In2AlSbAs2 (I-4m2)

In2AlSbAs2 was derived from In2AlPAs2 (I-4m2; itself made from InAs by substitution) by replacing P by Sb.

PBE: plane-wave DFT (VASP), gave the structure
PBE0: hybrid DFT (PySCF), at the PBE geometry
PET-MAD-S 1.6: machine-learned potential, relaxed for itself
r2SCAN: meta-GGA DFT (GPAW), at the PBE geometry

Computing times, on virtual CPUs of a shared server
Method | k-points | One run
PBE (VASP) | 6×6×6 | not given
r2SCAN (GPAW) | 6×6×6 | 7 min on 8 CPUs
PBE0 (PySCF) | 3×3×3 | not given
PET-MAD-S 1.6 | n/a | under 1 s on 1 CPU
One run is the wall time to compute the 6-atom cell from scratch, at fixed geometry with those k-points, plus any analysis of its bands, orbitals and charges, which differs between methods.

The hardness isn't simulated, but is estimated as 0.151 times the shear modulus, by Teter's empirical rule. In tests on known covalent crystals, that was typically within 20% of the measured hardness, and at times 50% off. It leaves out the hardening of real samples by alloying, dopants and other defects.

data_In2AlSbAs2
_symmetry_space_group_name_H-M 'I-4m2'
_symmetry_Int_Tables_number 119
_cell_length_a 4.371
_cell_length_b 4.371
_cell_length_c 18.506
_cell_angle_alpha 90
_cell_angle_beta 90
_cell_angle_gamma 90
loop_
_atom_site_label
_atom_site_fract_x
_atom_site_fract_y
_atom_site_fract_z
Al1 0 0.5 0.25
Sb1 0 0 0.5
As1 0 0 0.1799
In1 0.5 0 0.0953

Al has 4 As at 2.54 Å; In has 2 As at 2.69 and 2 Sb at 2.81 Å.

Property | Method and value
Band gap (eV) | PBE gives 0.00, PBE0 gives 1.01, r2SCAN gives 0.26
Formation energy (eV/atom) | PBE gives −0.232, PET-MAD-S 1.6 gives −0.365
Volume per atom (Å³) | PBE gives 29.47, PET-MAD-S 1.6 gives 28.38
Bulk modulus (GPa) | PBE gives 49, PET-MAD-S 1.6 gives 56
Vickers hardness estimate (GPa) | PET-MAD-S 1.6 gives 4.1
Shear modulus (GPa) | PET-MAD-S 1.6 gives 27

It has no band gap in PBE.

At 0 K, PBE finds no imaginary vibration at the zone centre.